Relaxed structures from a DFT study of interstitial Ru in ZnO (P63mc)

They can include metastable forms and reference structures, such as a clean host or a free molecule. Learned potentials proposed many of the starting structures, and made any amorphous part.

A periodic cell (O36RuZn36, charge +4, net moment 2 μB), relaxed in HSE06:
73
Lattice="9.7064 0 0 4.8532 8.406 0 0 0 10.4233" pbc="T T T"
Zn 11.318 4.617 0.007
Zn 4.89 4.676 0.037
Zn 8.074 4.663 0.019
Zn 9.66 7.489 0.004
Zn 3.279 1.893 0.101
Zn 6.508 1.87 0.057
Ru 0.124 0.036 0.908
O 13.092 7.573 1.916
O 6.478 1.864 2.003
O 4.858 4.679 1.989
O 8.083 4.665 1.981
O 11.318 4.655 1.966
O 9.682 7.476 1.965
O 6.26 7.631 2.027
O 9.723 1.644 2.097
O 3.233 1.866 2.062
Zn 9.7 3.688 2.533
Zn 4.868 0.937 2.624
Zn 3.246 3.749 2.616
Zn 6.455 3.726 2.625
Zn 8.08 6.53 2.556
Zn 11.243 6.496 2.591
Zn 7.961 0.991 2.832
Zn 4.782 6.387 2.817
Zn 1.746 1.07 2.953
O 9.716 3.704 4.518
O 11.341 6.549 4.523
O 8.061 6.564 4.521
O 4.88 0.948 4.583
O 6.444 3.722 4.586
O 3.263 3.756 4.577
O 4.843 6.533 4.723
O 8.073 0.931 4.757
O 1.629 0.946 4.893
Zn 8.078 4.661 5.075
Zn 11.339 4.668 5.128
Zn 9.712 7.489 5.134
Zn 3.364 1.946 5.25
Zn 6.432 1.9 5.3
Zn 9.65 1.926 5.27
Zn 4.863 4.628 5.295
Zn 6.487 7.403 5.265
Zn 12.899 7.447 5.273
O 8.043 4.637 7.051
O 11.374 4.662 7.102
O 9.728 7.513 7.105
O 3.301 1.901 7.234
Zn 1.682 0.969 7.348
O 6.478 1.865 7.284
O 4.862 4.665 7.274
O 12.918 7.447 7.272
O 9.693 1.886 7.404
O 6.483 7.445 7.379
Zn 8.03 0.882 7.746
Zn 9.705 3.915 7.659
Zn 8.245 6.439 7.653
Zn 11.26 6.497 7.737
Zn 4.783 6.494 7.779
Zn 4.866 0.916 7.879
Zn 6.489 3.739 7.854
Zn 3.231 3.751 7.873
Zn 6.667 7.453 9.531
Zn 9.785 2.049 9.565
O 9.69 3.881 9.664
O 11.174 6.449 9.713
O 8.205 6.451 9.661
O 3.258 3.743 9.846
O 6.482 3.719 9.826
O 4.876 0.947 9.852
O 4.877 6.729 9.988
O 8.33 0.806 10.057
O 1.536 0.883 10.098
Zn 12.682 7.272 10.303

A periodic cell (O36RuZn36, charge +3, net moment 1 μB), relaxed in HSE06:
73
Lattice="9.7064 0 0 4.8532 8.406 0 0 0 10.4233" pbc="T T T"
Zn 3.272 1.88 0.03
Zn 6.484 1.873 0.01
Zn 4.863 4.672 0.037
Zn 8.04 4.702 0.013
Zn 9.651 7.5 0.007
Ru 4.972 8.342 0.8
O 9.732 1.7 1.869
O 11.33 4.652 1.947
O 13.076 7.495 1.914
O 3.244 1.86 1.99
O 6.486 1.856 1.963
O 4.859 4.66 1.993
O 8.079 4.67 1.971
O 6.308 7.54 2.035
O 9.7 7.468 1.966
Zn 4.87 0.941 2.614
Zn 3.246 3.724 2.616
Zn 6.463 3.71 2.618
Zn 9.705 3.753 2.57
Zn 11.297 6.508 2.583
Zn 8.048 6.558 2.554
Zn 8.003 0.955 2.718
Zn 1.738 0.993 2.799
Zn 4.842 6.392 2.824
O 9.714 3.703 4.514
O 11.349 6.542 4.525
O 8.05 6.561 4.534
O 8.094 0.93 4.635
O 4.872 0.958 4.573
O 3.254 3.729 4.577
O 6.456 3.711 4.578
O 1.629 0.936 4.718
O 4.856 6.527 4.745
Zn 8.082 4.661 5.094
Zn 11.337 4.66 5.141
Zn 9.71 7.485 5.101
Zn 3.292 1.892 5.251
Zn 6.47 1.871 5.272
Zn 9.689 1.887 5.25
Zn 4.862 4.613 5.269
Zn 6.487 7.465 5.293
Zn 12.913 7.477 5.254
O 8.06 4.636 7.069
O 11.346 4.657 7.114
O 9.722 7.51 7.076
O 3.26 1.879 7.231
O 9.683 1.891 7.245
O 12.909 7.483 7.247
O 6.501 1.854 7.255
O 4.859 4.662 7.251
O 6.477 7.475 7.381
Zn 8.229 6.453 7.628
Zn 1.621 1.034 7.722
Zn 9.698 3.807 7.693
Zn 4.774 6.508 7.728
Zn 11.265 6.508 7.702
Zn 4.871 0.921 7.819
Zn 8.098 0.926 7.849
Zn 3.225 3.746 7.834
Zn 6.489 3.73 7.824
O 8.207 6.466 9.648
Zn 6.644 7.411 9.555
O 9.681 3.926 9.678
O 11.154 6.466 9.682
O 4.874 0.939 9.802
O 3.247 3.745 9.814
O 6.468 3.735 9.808
O 8.261 0.838 9.944
O 1.553 0.926 9.891
O 4.829 6.678 9.929
Zn 9.727 2.191 10.214
Zn 12.621 7.33 10.31
Zn 11.341 4.661 10.408

A periodic cell (O36RuZn36, charge +2), relaxed in HSE06:
73
Lattice="9.7064 0 0 4.8532 8.406 0 0 0 10.4233" pbc="T T T"
Zn 3.247 1.869 0.032
Zn 6.474 1.868 0.005
Zn 4.857 4.668 0.03
Zn 8.043 4.697 0.018
Zn 9.658 7.497 0.015
Ru 4.954 8.352 0.757
O 9.754 1.772 1.934
O 13.048 7.482 1.925
O 3.257 1.867 1.993
O 6.492 1.858 1.965
O 4.866 4.659 1.992
O 8.096 4.669 1.975
O 11.337 4.661 1.954
O 9.711 7.466 1.973
O 6.373 7.535 2.081
Zn 4.875 0.939 2.609
Zn 3.251 3.729 2.612
Zn 6.475 3.714 2.61
Zn 9.72 3.735 2.582
Zn 11.33 6.524 2.579
Zn 8.043 6.564 2.562
Zn 8.045 0.959 2.681
Zn 1.729 0.97 2.775
Zn 4.88 6.429 2.772
O 9.719 3.717 4.536
O 11.35 6.543 4.533
O 8.097 0.935 4.615
O 4.873 0.957 4.573
O 3.255 3.731 4.578
O 6.465 3.715 4.574
O 8.063 6.556 4.558
O 1.636 0.939 4.719
O 4.862 6.529 4.716
Zn 8.087 4.664 5.111
Zn 9.715 7.484 5.111
Zn 3.286 1.889 5.249
Zn 9.699 1.885 5.236
Zn 4.866 4.627 5.25
Zn 11.342 4.665 5.151
Zn 12.927 7.479 5.234
Zn 6.477 1.87 5.253
Zn 6.486 7.469 5.289
O 8.061 4.638 7.09
O 11.339 4.656 7.126
O 9.715 7.506 7.089
O 3.248 1.874 7.228
O 6.487 1.857 7.235
O 9.679 1.887 7.225
O 4.851 4.655 7.229
O 12.905 7.481 7.223
O 6.47 7.468 7.371
Zn 8.201 6.468 7.646
Zn 9.696 3.789 7.71
Zn 11.268 6.512 7.709
Zn 4.861 0.924 7.82
Zn 8.09 0.929 7.843
Zn 1.608 1.018 7.756
Zn 3.224 3.74 7.834
Zn 6.479 3.73 7.821
Zn 4.77 6.503 7.756
O 9.683 3.904 9.693
O 8.199 6.47 9.662
O 11.163 6.469 9.69
Zn 6.612 7.391 9.656
O 4.858 0.936 9.802
O 3.239 3.735 9.812
O 6.469 3.733 9.803
O 1.56 0.946 9.853
O 8.181 0.878 9.886
O 4.807 6.59 9.85
Zn 9.684 2.174 10.286
Zn 12.655 7.346 10.278
Zn 11.34 4.66 10.414

A periodic cell (O36RuZn36, charge +1, net moment 3 μB), relaxed in HSE06:
73
Lattice="9.7064 0 0 4.8532 8.406 0 0 0 10.4233" pbc="T T T"
Zn 8.089 4.669 0.003
Zn 11.322 4.677 0.001
Zn 9.712 7.463 0.001
Ru 0.481 0.266 1.717
O 9.361 2.003 1.778
O 6.415 7.083 1.767
O 3.296 1.899 1.995
O 6.407 1.876 1.967
O 4.83 4.601 1.968
O 8.077 4.657 1.972
O 11.305 4.656 1.985
O 9.687 7.458 1.985
O 12.952 7.474 2.01
Zn 4.871 0.905 2.604
Zn 6.469 3.73 2.589
Zn 3.22 3.759 2.606
Zn 9.682 3.756 2.596
Zn 8.096 6.499 2.593
Zn 11.289 6.514 2.602
Zn 7.879 0.951 2.739
Zn 4.764 6.338 2.741
Zn 2.051 1.175 3.194
O 4.85 0.937 4.582
O 3.238 3.729 4.584
O 6.468 3.732 4.565
O 9.716 3.712 4.563
O 11.31 6.528 4.566
O 8.072 6.556 4.56
O 8.069 0.938 4.654
O 4.848 6.516 4.656
O 1.708 0.985 5.006
Zn 4.866 4.635 5.25
Zn 8.088 4.668 5.166
Zn 11.326 4.665 5.212
Zn 9.704 7.474 5.21
Zn 12.912 7.454 5.221
Zn 6.449 1.893 5.251
Zn 9.668 1.887 5.279
Zn 6.469 7.427 5.28
Zn 3.409 1.967 5.417
O 8.077 4.66 7.131
O 6.445 1.877 7.199
O 9.674 1.881 7.246
O 4.85 4.637 7.198
O 11.337 4.673 7.178
O 6.468 7.434 7.247
O 9.718 7.478 7.176
O 12.915 7.455 7.173
O 3.298 1.901 7.323
Zn 1.636 0.943 7.713
Zn 8.047 0.908 7.771
Zn 6.48 3.738 7.832
Zn 9.7 3.777 7.77
Zn 4.811 6.509 7.767
Zn 8.125 6.507 7.768
Zn 11.313 6.529 7.834
Zn 4.883 0.906 7.895
Zn 3.228 3.772 7.896
O 1.64 0.945 9.706
O 8.038 0.911 9.735
O 9.71 3.796 9.74
O 4.808 6.501 9.73
O 8.145 6.507 9.738
O 6.479 3.739 9.802
O 11.328 6.538 9.81
O 4.852 0.924 9.853
O 3.228 3.736 9.854
Zn 9.664 1.919 10.123
Zn 6.494 7.405 10.114
Zn 3.219 1.856 10.416
Zn 6.477 1.874 10.417
Zn 4.863 4.67 10.418
Zn 12.944 7.471 10.392

A periodic cell (O36RuZn36, net moment 2 μB), relaxed in HSE06:
73
Lattice="9.7064 0 0 4.8532 8.406 0 0 0 10.4233" pbc="T T T"
Zn 3.203 1.847 0.033
Zn 6.493 1.863 0.014
Zn 4.863 4.688 0.013
Zn 8.084 4.664 0.006
Zn 11.302 4.663 0.005
Zn 9.691 7.452 0.005
Ru 0.63 0.369 1.819
O 9.363 2.02 1.768
O 6.439 7.112 1.771
O 6.487 1.863 1.984
O 3.476 2.006 1.996
O 11.276 4.607 1.987
O 4.863 4.688 1.985
O 8.072 4.66 1.975
O 12.745 7.355 1.962
O 9.633 7.458 1.986
Zn 4.951 0.891 2.599
Zn 6.46 3.725 2.588
Zn 9.656 3.726 2.612
Zn 3.253 3.843 2.598
Zn 8.059 6.498 2.612
Zn 11.18 6.45 2.63
Zn 7.963 0.817 2.675
Zn 4.699 6.489 2.674
Zn 2.211 1.289 3.199
O 4.863 0.924 4.586
O 8.059 0.908 4.634
O 3.238 3.739 4.585
O 6.46 3.725 4.571
O 9.696 3.703 4.578
O 4.823 6.521 4.632
O 8.059 6.541 4.578
O 11.27 6.5 4.598
O 1.761 1.014 5.012
Zn 9.677 1.843 5.22
Zn 6.473 1.879 5.234
Zn 11.312 4.637 5.224
Zn 4.869 4.661 5.234
Zn 8.075 4.66 5.182
Zn 12.887 7.434 5.215
Zn 6.441 7.456 5.219
Zn 9.677 7.469 5.226
Zn 3.459 1.99 5.435
O 8.067 4.654 7.148
O 6.447 1.868 7.194
O 9.664 1.867 7.197
O 4.847 4.643 7.193
O 11.328 4.65 7.189
O 6.453 7.431 7.195
O 12.896 7.439 7.172
O 9.696 7.476 7.19
O 3.325 1.915 7.328
Zn 1.645 0.946 7.652
Zn 8.054 0.898 7.769
Zn 6.465 3.727 7.836
Zn 9.687 3.745 7.773
Zn 4.812 6.52 7.772
Zn 8.089 6.51 7.775
Zn 11.293 6.513 7.828
Zn 4.89 0.903 7.918
Zn 3.233 3.776 7.917
O 1.669 0.962 9.616
O 8.046 0.9 9.726
O 9.694 3.769 9.737
O 4.806 6.515 9.729
O 8.113 6.506 9.738
O 6.467 3.73 9.806
O 11.297 6.519 9.791
O 4.858 0.92 9.868
O 3.23 3.743 9.869
Zn 9.699 1.876 10.162
Zn 6.476 7.46 10.167
Zn 12.924 7.46 10.415

A periodic cell (O36RuZn36, charge +5, net moment 3 μB), relaxed in HSE06:
73
Lattice="9.7064 0 0 4.8532 8.406 0 0 0 10.4233" pbc="T T T"
Zn 6.499 1.888 0.043
Zn 4.888 4.681 0.042
Zn 8.08 4.663 0.003
Zn 3.305 1.907 0.106
Ru 0.12 0.062 0.964
O 13.156 7.593 1.887
O 6.479 1.86 1.99
O 11.317 4.64 1.959
O 4.853 4.675 1.988
O 8.074 4.658 1.967
O 9.681 7.475 1.959
O 9.74 1.59 2.079
O 3.226 1.86 2.058
O 6.252 7.636 2.076
Zn 4.867 0.932 2.614
Zn 3.245 3.745 2.616
Zn 6.452 3.721 2.621
Zn 9.691 3.744 2.553
Zn 8.091 6.516 2.552
Zn 11.197 6.46 2.597
Zn 7.894 0.972 2.863
Zn 4.796 6.346 2.858
Zn 1.819 1.041 3.015
O 9.715 3.7 4.513
O 11.344 6.548 4.514
O 8.062 6.562 4.513
O 4.884 0.946 4.569
O 6.445 3.719 4.579
O 3.264 3.755 4.571
O 4.841 6.53 4.749
O 8.077 0.923 4.754
O 1.631 0.94 4.93
Zn 8.074 4.66 5.073
Zn 11.344 4.665 5.128
Zn 9.713 7.489 5.128
Zn 6.424 1.906 5.299
Zn 9.642 1.934 5.263
Zn 3.4 1.962 5.26
Zn 4.865 4.611 5.301
Zn 6.496 7.379 5.269
Zn 12.89 7.437 5.284
O 8.042 4.641 7.046
O 11.374 4.661 7.097
O 9.727 7.515 7.097
Zn 1.687 0.971 7.243
O 3.304 1.905 7.235
O 6.468 1.874 7.277
O 4.86 4.663 7.279
O 12.911 7.451 7.291
O 9.696 1.881 7.4
O 6.48 7.453 7.402
Zn 8.019 0.894 7.695
Zn 9.704 3.93 7.655
Zn 8.257 6.435 7.655
Zn 4.787 6.494 7.715
Zn 11.246 6.49 7.734
Zn 4.863 0.913 7.878
Zn 6.491 3.745 7.857
Zn 3.226 3.751 7.878
Zn 9.784 2.037 9.495
Zn 6.662 7.457 9.499
O 9.696 3.867 9.66
O 11.177 6.449 9.715
O 8.2 6.46 9.66
O 3.259 3.743 9.85
O 6.476 3.734 9.826
O 4.873 0.946 9.85
O 8.342 0.829 10.102
O 4.89 6.805 10.088
O 1.476 0.852 10.205
Zn 12.681 7.319 10.205
Zn 11.316 4.616 10.421
Zn 9.66 7.487 10.421

A periodic cell (O36RuZn36, charge +5, net moment 3 μB), relaxed in DD-RSH-CAM:
73
Lattice="9.7064 0 0 4.8532 8.406 0 0 0 10.4233" pbc="T T T"
Zn 3.298 1.902 0.119
Zn 6.494 1.892 0.058
Zn 4.888 4.674 0.056
Ru 0.115 0.063 0.97
O 13.182 7.607 1.888
O 6.477 1.86 2.004
O 11.316 4.639 1.958
O 4.853 4.673 2.001
O 8.075 4.659 1.962
O 9.679 7.474 1.959
O 9.74 1.567 2.088
O 3.226 1.86 2.073
O 6.232 7.646 2.083
Zn 4.865 0.931 2.615
Zn 3.243 3.744 2.616
Zn 6.455 3.724 2.621
Zn 9.69 3.755 2.56
Zn 8.1 6.509 2.56
Zn 11.18 6.45 2.606
Zn 7.904 0.969 2.855
Zn 4.797 6.356 2.852
Zn 1.805 1.036 3.007
O 9.714 3.7 4.52
O 11.338 6.544 4.521
O 8.063 6.559 4.52
O 4.88 0.942 4.57
O 6.45 3.723 4.579
O 3.259 3.753 4.571
O 8.071 0.925 4.76
O 4.84 6.524 4.755
O 1.633 0.94 4.944
Zn 8.073 4.659 5.091
Zn 11.346 4.661 5.14
Zn 9.712 7.492 5.14
Zn 9.64 1.931 5.248
Zn 6.418 1.907 5.285
Zn 3.402 1.962 5.257
Zn 4.862 4.605 5.288
Zn 6.494 7.377 5.252
Zn 12.887 7.435 5.271
O 8.051 4.645 7.057
O 11.372 4.665 7.106
O 9.729 7.512 7.107
Zn 1.686 0.971 7.186
O 3.304 1.905 7.229
O 6.463 1.878 7.266
O 4.861 4.657 7.269
O 12.911 7.452 7.286
O 9.7 1.882 7.403
O 6.483 7.456 7.404
Zn 8.023 0.903 7.63
Zn 9.707 3.921 7.666
Zn 8.252 6.442 7.666
Zn 4.796 6.494 7.651
Zn 11.25 6.493 7.741
Zn 4.862 0.921 7.88
Zn 3.231 3.747 7.88
Zn 6.49 3.745 7.856
Zn 9.782 2.023 9.479
Zn 6.65 7.459 9.483
O 9.7 3.853 9.66
O 8.191 6.469 9.66
O 11.187 6.456 9.721
O 6.479 3.736 9.829
O 4.872 0.945 9.857
O 3.257 3.743 9.857
O 8.368 0.826 10.135
O 4.9 6.829 10.122
O 1.458 0.841 10.227
Zn 12.699 7.33 10.178
Zn 11.311 4.621 10.417
Zn 8.089 4.667 10.414
Zn 9.661 7.481 10.417

A periodic cell (O36RuZn36, charge +4, net moment 2 μB), relaxed in DD-RSH-CAM:
73
Lattice="9.7064 0 0 4.8532 8.406 0 0 0 10.4233" pbc="T T T"
Zn 11.312 4.62 0.004
Zn 4.888 4.672 0.043
Zn 8.08 4.667 0.012
Zn 9.661 7.483 0.002
Zn 3.273 1.889 0.108
Zn 6.499 1.876 0.063
Ru 0.126 0.044 0.9
O 13.109 7.58 1.904
O 6.477 1.864 2.008
O 4.856 4.677 1.995
O 8.084 4.665 1.98
O 11.315 4.655 1.968
O 9.683 7.473 1.967
O 6.238 7.638 2.024
O 9.724 1.629 2.093
O 3.232 1.864 2.071
Zn 9.7 3.693 2.541
Zn 4.866 0.935 2.624
Zn 3.244 3.747 2.616
Zn 6.456 3.727 2.625
Zn 8.085 6.527 2.562
Zn 11.242 6.493 2.595
Zn 7.965 0.988 2.823
Zn 4.786 6.39 2.814
Zn 1.74 1.061 2.949
O 9.715 3.703 4.525
O 11.339 6.548 4.525
O 8.059 6.564 4.526
O 4.879 0.946 4.584
O 6.446 3.722 4.588
O 3.261 3.755 4.577
O 4.843 6.53 4.723
O 8.073 0.93 4.751
O 1.629 0.944 4.901
Zn 8.076 4.66 5.083
Zn 11.341 4.667 5.134
Zn 9.713 7.49 5.14
Zn 3.363 1.944 5.246
Zn 6.434 1.897 5.291
Zn 9.648 1.923 5.266
Zn 4.862 4.627 5.29
Zn 6.484 7.4 5.266
Zn 12.9 7.446 5.269
O 8.05 4.643 7.057
O 11.372 4.664 7.108
O 9.728 7.51 7.111
O 3.303 1.902 7.228
Zn 1.684 0.97 7.324
O 6.48 1.866 7.278
O 4.863 4.667 7.272
O 12.918 7.447 7.267
O 9.696 1.887 7.409
O 6.483 7.448 7.39
Zn 8.032 0.881 7.733
Zn 9.706 3.912 7.663
Zn 8.242 6.444 7.661
Zn 11.263 6.499 7.742
Zn 4.783 6.496 7.772
Zn 4.868 0.921 7.876
Zn 3.234 3.75 7.872
Zn 6.489 3.739 7.851
Zn 9.785 2.045 9.549
Zn 6.659 7.455 9.523
O 9.693 3.876 9.663
O 8.2 6.458 9.662
O 11.179 6.453 9.719
O 3.255 3.742 9.85
O 6.484 3.723 9.827
O 4.874 0.945 9.854
O 4.878 6.744 9.992
O 8.346 0.802 10.062
O 1.523 0.878 10.103
Zn 12.688 7.279 10.298

A periodic cell (O36RuZn36, charge +3, net moment 1 μB), relaxed in DD-RSH-CAM:
73
Lattice="9.7064 0 0 4.8532 8.406 0 0 0 10.4233" pbc="T T T"
Zn 3.266 1.873 0.036
Zn 6.477 1.873 0.015
Zn 4.865 4.665 0.039
Zn 8.048 4.703 0.008
Zn 9.653 7.492 0.003
Ru 4.965 8.345 0.796
O 9.737 1.693 1.869
O 13.085 7.507 1.902
O 3.246 1.867 1.996
O 6.483 1.859 1.967
O 4.857 4.66 1.996
O 8.082 4.678 1.972
O 11.326 4.66 1.951
O 9.694 7.468 1.969
O 6.293 7.562 2.031
Zn 4.867 0.942 2.613
Zn 3.243 3.729 2.615
Zn 6.465 3.715 2.615
Zn 9.705 3.758 2.574
Zn 11.296 6.515 2.583
Zn 8.044 6.562 2.561
Zn 8.01 0.965 2.712
Zn 1.735 1 2.797
Zn 4.843 6.4 2.81
O 9.714 3.708 4.518
O 11.348 6.543 4.524
O 8.054 6.559 4.541
O 8.092 0.933 4.633
O 4.87 0.957 4.575
O 3.251 3.731 4.579
O 6.457 3.712 4.578
O 1.628 0.938 4.725
O 4.855 6.529 4.739
Zn 8.079 4.658 5.105
Zn 11.338 4.661 5.148
Zn 9.712 7.489 5.11
Zn 12.912 7.478 5.25
Zn 3.289 1.893 5.252
Zn 6.468 1.873 5.265
Zn 9.688 1.889 5.25
Zn 4.861 4.615 5.261
Zn 6.486 7.465 5.284
O 8.066 4.634 7.077
O 11.346 4.657 7.12
O 9.726 7.508 7.082
O 3.259 1.877 7.234
O 9.686 1.89 7.249
O 4.858 4.658 7.245
O 12.911 7.482 7.245
O 6.5 1.854 7.253
O 6.479 7.47 7.39
Zn 8.234 6.452 7.633
Zn 1.622 1.028 7.715
Zn 9.702 3.804 7.701
Zn 4.774 6.503 7.717
Zn 11.267 6.508 7.707
Zn 4.871 0.923 7.821
Zn 8.097 0.927 7.838
Zn 3.228 3.743 7.835
Zn 6.488 3.728 7.823
Zn 6.637 7.396 9.531
O 8.209 6.465 9.646
O 9.684 3.914 9.686
O 11.16 6.468 9.688
O 4.87 0.936 9.807
O 3.244 3.741 9.819
O 6.472 3.734 9.809
O 8.262 0.834 9.946
O 1.543 0.905 9.899
O 4.838 6.675 9.927
Zn 9.722 2.176 10.213
Zn 12.644 7.327 10.287
Zn 11.336 4.663 10.407

A periodic cell (O36RuZn36, charge +2), relaxed in DD-RSH-CAM:
73
Lattice="9.7064 0 0 4.8532 8.406 0 0 0 10.4233" pbc="T T T"
Zn 3.246 1.867 0.033
Zn 6.476 1.867 0.008
Zn 4.859 4.666 0.032
Zn 8.051 4.7 0.013
Zn 9.661 7.491 0.011
Ru 4.95 8.351 0.773
O 9.748 1.771 1.924
O 13.046 7.486 1.919
O 3.252 1.868 1.996
O 6.487 1.859 1.968
O 4.863 4.659 1.995
O 8.094 4.672 1.975
O 11.333 4.665 1.955
O 9.707 7.466 1.974
O 6.371 7.535 2.085
Zn 4.87 0.939 2.608
Zn 3.246 3.731 2.611
Zn 6.474 3.718 2.609
Zn 9.716 3.736 2.581
Zn 11.328 6.528 2.58
Zn 8.043 6.564 2.569
Zn 8.044 0.96 2.676
Zn 1.72 0.97 2.769
Zn 4.875 6.435 2.766
O 9.717 3.718 4.538
O 11.348 6.543 4.535
O 8.094 0.934 4.615
O 4.869 0.955 4.575
O 3.251 3.731 4.579
O 6.463 3.716 4.576
O 8.066 6.554 4.567
O 1.632 0.939 4.718
O 4.858 6.528 4.716
Zn 8.084 4.66 5.119
Zn 9.716 7.486 5.119
Zn 3.281 1.888 5.246
Zn 6.473 1.87 5.248
Zn 9.695 1.884 5.236
Zn 4.862 4.627 5.245
Zn 11.339 4.665 5.153
Zn 12.925 7.479 5.235
Zn 6.484 7.468 5.281
O 8.066 4.638 7.095
O 11.341 4.657 7.129
O 9.72 7.505 7.094
O 3.25 1.875 7.227
O 6.488 1.857 7.234
O 9.683 1.888 7.228
O 4.854 4.652 7.226
O 12.909 7.48 7.227
O 6.474 7.468 7.38
Zn 8.205 6.468 7.65
Zn 9.7 3.79 7.714
Zn 11.271 6.512 7.713
Zn 4.863 0.926 7.819
Zn 8.091 0.931 7.836
Zn 1.612 1.018 7.751
Zn 3.228 3.739 7.832
Zn 6.48 3.728 7.82
Zn 4.774 6.499 7.75
Zn 6.612 7.391 9.637
O 9.686 3.899 9.696
O 8.201 6.472 9.66
O 11.172 6.473 9.695
O 4.858 0.935 9.805
O 3.237 3.736 9.815
O 6.473 3.733 9.806
O 4.815 6.597 9.849
O 1.554 0.937 9.852
O 8.191 0.874 9.888
Zn 9.689 2.164 10.276
Zn 12.673 7.344 10.27
Zn 11.335 4.664 10.413

A periodic cell (O36RuZn36, charge +1, net moment 3 μB), relaxed in DD-RSH-CAM:
73
Lattice="9.7064 0 0 4.8532 8.406 0 0 0 10.4233" pbc="T T T"
Zn 8.084 4.665 0.001
Zn 11.319 4.677 0.002
Zn 9.711 7.46 0.002
Ru 0.506 0.281 1.713
O 9.371 1.993 1.767
O 6.414 7.098 1.758
O 3.303 1.904 2.003
O 6.41 1.877 1.971
O 4.832 4.606 1.972
O 8.077 4.658 1.973
O 11.306 4.658 1.987
O 9.69 7.457 1.987
O 12.96 7.479 2.015
Zn 4.875 0.907 2.602
Zn 6.467 3.73 2.589
Zn 3.225 3.763 2.603
Zn 9.679 3.753 2.587
Zn 8.092 6.5 2.585
Zn 11.297 6.519 2.599
Zn 7.892 0.957 2.731
Zn 4.776 6.348 2.733
Zn 2.069 1.188 3.217
O 4.842 0.937 4.586
O 3.235 3.722 4.587
O 6.465 3.73 4.566
O 9.714 3.708 4.559
O 11.312 6.529 4.565
O 8.069 6.556 4.558
O 8.068 0.941 4.654
O 4.851 6.513 4.655
O 1.71 0.986 5.025
Zn 6.447 1.888 5.248
Zn 4.861 4.635 5.247
Zn 8.085 4.666 5.164
Zn 11.324 4.665 5.207
Zn 9.703 7.472 5.205
Zn 12.916 7.456 5.216
Zn 9.666 1.888 5.292
Zn 6.469 7.424 5.292
Zn 3.405 1.964 5.435
O 8.074 4.658 7.13
O 6.442 1.873 7.2
O 4.846 4.636 7.198
O 11.338 4.673 7.176
O 9.719 7.478 7.175
O 12.916 7.455 7.17
O 3.296 1.9 7.339
O 9.672 1.882 7.257
O 6.469 7.431 7.257
Zn 1.635 0.941 7.721
Zn 8.042 0.907 7.77
Zn 6.475 3.735 7.824
Zn 9.7 3.783 7.766
Zn 4.808 6.505 7.767
Zn 8.13 6.505 7.764
Zn 11.314 6.53 7.824
Zn 4.882 0.905 7.895
Zn 3.227 3.771 7.896
O 1.634 0.941 9.711
O 8.034 0.908 9.733
O 9.707 3.802 9.734
O 4.803 6.498 9.729
O 8.149 6.501 9.732
O 6.475 3.736 9.797
O 11.327 6.537 9.805
O 4.85 0.921 9.856
O 3.225 3.735 9.856
Zn 9.653 1.925 10.109
Zn 6.494 7.392 10.101
Zn 3.217 1.855 10.417
Zn 6.472 1.872 10.42
Zn 4.859 4.665 10.42
Zn 12.94 7.468 10.395

A periodic cell (O36RuZn36, net moment 2 μB), relaxed in DD-RSH-CAM:
73
Lattice="9.7064 0 0 4.8532 8.406 0 0 0 10.4233" pbc="T T T"
Zn 3.202 1.847 0.029
Zn 6.49 1.863 0.018
Zn 4.862 4.685 0.015
Zn 8.08 4.662 0.004
Zn 11.299 4.662 0.006
Zn 9.69 7.449 0.005
Ru 0.642 0.374 1.809
O 9.379 2.006 1.765
O 6.433 7.129 1.766
O 6.487 1.864 1.989
O 3.477 2.006 1.999
O 11.28 4.612 1.989
O 4.864 4.687 1.987
O 8.075 4.661 1.976
O 12.76 7.365 1.962
O 9.639 7.457 1.988
Zn 4.95 0.895 2.595
Zn 6.462 3.727 2.588
Zn 9.658 3.721 2.602
Zn 3.258 3.84 2.594
Zn 8.055 6.501 2.601
Zn 11.194 6.458 2.62
Zn 7.971 0.829 2.673
Zn 4.711 6.49 2.669
Zn 2.23 1.298 3.224
O 4.853 0.927 4.588
O 8.057 0.91 4.636
O 3.235 3.731 4.587
O 6.457 3.724 4.574
O 9.696 3.7 4.575
O 4.823 6.519 4.632
O 8.057 6.541 4.574
O 11.269 6.501 4.594
O 1.762 1.014 5.033
Zn 9.677 1.846 5.231
Zn 6.469 1.876 5.234
Zn 11.311 4.637 5.221
Zn 4.863 4.661 5.232
Zn 8.075 4.658 5.179
Zn 12.888 7.436 5.21
Zn 6.443 7.452 5.23
Zn 9.676 7.469 5.222
Zn 3.452 1.987 5.453
O 8.066 4.653 7.146
O 6.444 1.867 7.196
O 9.663 1.868 7.206
O 4.843 4.642 7.193
O 11.328 4.652 7.188
O 6.455 7.428 7.203
O 12.899 7.442 7.168
O 9.697 7.477 7.189
O 3.324 1.915 7.344
Zn 1.643 0.943 7.659
Zn 8.051 0.899 7.768
Zn 6.463 3.727 7.829
Zn 9.687 3.748 7.77
Zn 4.81 6.517 7.768
Zn 8.093 6.509 7.771
Zn 11.295 6.516 7.821
Zn 4.889 0.902 7.917
Zn 3.231 3.777 7.916
O 1.658 0.956 9.624
O 8.041 0.898 9.725
O 9.692 3.772 9.734
O 4.801 6.511 9.725
O 8.114 6.503 9.734
O 6.465 3.729 9.803
O 11.294 6.517 9.787
O 4.857 0.918 9.87
O 3.227 3.743 9.87
Zn 9.687 1.879 10.157
Zn 6.474 7.447 10.16
Zn 12.918 7.455 10.411
